Relaxed structures: InSb

Biaxial strain was applied to InSb in the (010) plane. Positive strain is tensile. The atoms and the rest of the lattice relaxed, so that the only stress is the imposed one.

InSb (Cmcm), relaxed in r2SCAN-L (VASP):
{"group": "Cmcm", "cell": {"a": 6.088, "b": 6.183, "c": 18.506}, "sites": [["In", "4c", 0, 0.0614, 0.75], ["In", "8f", 0, 0.4561, 0.59], ["Sb", "4c", 0, 0.4436, 0.25], ["Sb", "8f", 0, 0.0455, 0.0756]]}

InSb (Cmcm), +1.2% biaxial strain in the (010) plane, relaxed in r2SCAN (our DFT code) (doubtful: the k-mesh, or the interpolation on it, may be too coarse):
{"group": "Cmcm", "cell": {"a": 6.148, "b": 6.118, "c": 18.641}, "sites": [["In", "4c", 0, 0.0442, 0.75], ["In", "8f", 0, 0.4611, 0.5902], ["Sb", "4c", 0, 0.459, 0.25], ["Sb", "8f", 0, 0.0394, 0.0755]]}

InSb (Cmcm), +1.2% biaxial strain in the (010) plane, relaxed in PBEsol (our DFT code) (doubtful: it relaxed to a cell whose proportions differ from the given one's by over 8%):
{"group": "Cmcm", "cell": {"a": 6.092, "b": 6.202, "c": 17.486}, "sites": [["In", "4c", 0, 0.0574, 0.75], ["In", "8f", 0, 0.4012, 0.5863], ["Sb", "4c", 0, 0.4432, 0.25], ["Sb", "8f", 0, 0.1011, 0.0759]]}

InSb (Cmcm), +1.2% biaxial strain in the (010) plane, relaxed in r2SCAN-L (VASP):
{"group": "Cmcm", "cell": {"a": 6.162, "b": 6.138, "c": 18.719}, "sites": [["In", "4c", 0, 0.0431, 0.75], ["In", "8f", 0, 0.4586, 0.5904], ["Sb", "4c", 0, 0.4595, 0.25], ["Sb", "8f", 0, 0.0417, 0.0751]]}

InSb (Cmcm), +1.2% biaxial strain in the (010) plane, relaxed in HSE06 (our DFT code):
{"group": "Cmcm", "cell": {"a": 6.115, "b": 6.171, "c": 18.093}, "sites": [["In", "4c", 0, 0.0662, 0.75], ["In", "8f", 0, 0.4324, 0.5892], ["Sb", "4c", 0, 0.4352, 0.25], ["Sb", "8f", 0, 0.0667, 0.0752]]}

InSb (Cmcm), +2.4% biaxial strain in the (010) plane, relaxed in r2SCAN (our DFT code):
{"group": "Cmcm", "cell": {"a": 6.221, "b": 6.075, "c": 18.862}, "sites": [["In", "4c", 0, 0.0341, 0.75], ["In", "8f", 0, 0.47, 0.5914], ["Sb", "4c", 0, 0.4673, 0.25], ["Sb", "8f", 0, 0.0303, 0.0753]]}

InSb (Cmcm), +2.4% biaxial strain in the (010) plane, relaxed in PBEsol (our DFT code) (doubtful: it relaxed to a cell whose proportions differ from the given one's by over 8%):
{"group": "Cmcm", "cell": {"a": 6.165, "b": 6.16, "c": 17.693}, "sites": [["In", "4c", 0, 0.0528, 0.75], ["In", "8f", 0, 0.4088, 0.5864], ["Sb", "4c", 0, 0.4463, 0.25], ["Sb", "8f", 0, 0.0923, 0.0757]]}

InSb (Cmcm), +2.4% biaxial strain in the (010) plane, relaxed in r2SCAN-L (VASP):
{"group": "Cmcm", "cell": {"a": 6.235, "b": 6.095, "c": 18.941}, "sites": [["In", "4c", 0, 0.0402, 0.75], ["In", "8f", 0, 0.4755, 0.5916], ["Sb", "4c", 0, 0.4612, 0.25], ["Sb", "8f", 0, 0.0262, 0.0752]]}

InSb (Cmcm), +2.4% biaxial strain in the (010) plane, relaxed in HSE06 (our DFT code):
{"group": "Cmcm", "cell": {"a": 6.187, "b": 6.131, "c": 18.308}, "sites": [["In", "4c", 0, 0.0635, 0.75], ["In", "8f", 0, 0.443, 0.5896], ["Sb", "4c", 0, 0.4379, 0.25], ["Sb", "8f", 0, 0.0566, 0.0751]]}

InSb (Cmcm), +3.6% biaxial strain in the (010) plane, relaxed in r2SCAN (our DFT code) (doubtful: the k-mesh, or the interpolation on it, may be too coarse):
{"group": "Cmcm", "cell": {"a": 6.294, "b": 6.045, "c": 19.083}, "sites": [["In", "4c", 0, 0.026, 0.75], ["In", "8f", 0, 0.4781, 0.5924], ["Sb", "4c", 0, 0.4742, 0.25], ["Sb", "8f", 0, 0.0224, 0.0748]]}

InSb (Cmcm), +3.6% biaxial strain in the (010) plane, relaxed in PBEsol (our DFT code):
{"group": "Cmcm", "cell": {"a": 6.237, "b": 6.101, "c": 17.9}, "sites": [["In", "4c", 0, 0.0677, 0.75], ["In", "8f", 0, 0.4359, 0.5873], ["Sb", "4c", 0, 0.4339, 0.25], ["Sb", "8f", 0, 0.0638, 0.077]]}

InSb (Cmcm), +3.6% biaxial strain in the (010) plane, relaxed in r2SCAN-L (VASP):
{"group": "Cmcm", "cell": {"a": 6.308, "b": 6.063, "c": 19.163}, "sites": [["In", "4c", 0, 0.0241, 0.75], ["In", "8f", 0, 0.4777, 0.5924], ["Sb", "4c", 0, 0.4757, 0.25], ["Sb", "8f", 0, 0.023, 0.0745]]}

InSb (Cmcm), +3.6% biaxial strain in the (010) plane, relaxed in HSE12s (our DFT code):
{"group": "Cmcm", "cell": {"a": 6.266, "b": 6.051, "c": 18.853}, "sites": [["In", "4c", 0, 0.046, 0.75], ["In", "8f", 0, 0.4624, 0.592], ["Sb", "4c", 0, 0.4546, 0.25], ["Sb", "8f", 0, 0.0377, 0.0744]]}

InSb (Cmcm), +3.6% biaxial strain in the (010) plane, relaxed in HSE06 (our DFT code):
{"group": "Cmcm", "cell": {"a": 6.26, "b": 6.092, "c": 18.522}, "sites": [["In", "4c", 0, 0.0556, 0.75], ["In", "8f", 0, 0.4514, 0.5902], ["Sb", "4c", 0, 0.4456, 0.25], ["Sb", "8f", 0, 0.0487, 0.0749]]}

InSb (Cmcm), +3.6% biaxial strain in the (010) plane, other dimensions held, relaxed in r2SCAN (our DFT code):
{"group": "Cmcm", "cell": {"a": 6.294, "b": 6.162, "c": 19.083}, "sites": [["In", "4c", 0, 0.0302, 0.75], ["In", "8f", 0, 0.4751, 0.5921], ["Sb", "4c", 0, 0.4713, 0.25], ["Sb", "8f", 0, 0.0256, 0.0745]]}

InSb (Cmcm), +3.6% biaxial strain in the (010) plane, other dimensions held, relaxed in PBEsol (our DFT code):
{"group": "Cmcm", "cell": {"a": 6.237, "b": 6.232, "c": 17.9}, "sites": [["In", "4c", 0, 0.052, 0.75], ["In", "8f", 0, 0.4188, 0.5868], ["Sb", "4c", 0, 0.4469, 0.25], ["Sb", "8f", 0, 0.0816, 0.0755]]}

InSb (Cmcm), +3.6% biaxial strain in the (010) plane, other dimensions held, relaxed in r2SCAN-L (VASP):
{"group": "Cmcm", "cell": {"a": 6.308, "b": 6.183, "c": 19.163}, "sites": [["In", "4c", 0, 0.0315, 0.75], ["In", "8f", 0, 0.4736, 0.5923], ["Sb", "4c", 0, 0.4694, 0.25], ["Sb", "8f", 0, 0.0273, 0.0742]]}

InSb (Cmcm), +3.6% biaxial strain in the (010) plane, other dimensions held, relaxed in HSE06 (our DFT code):
{"group": "Cmcm", "cell": {"a": 6.26, "b": 6.222, "c": 18.522}, "sites": [["In", "4c", 0, 0.0601, 0.75], ["In", "8f", 0, 0.4485, 0.59], ["Sb", "4c", 0, 0.4418, 0.25], ["Sb", "8f", 0, 0.0515, 0.0746]]}
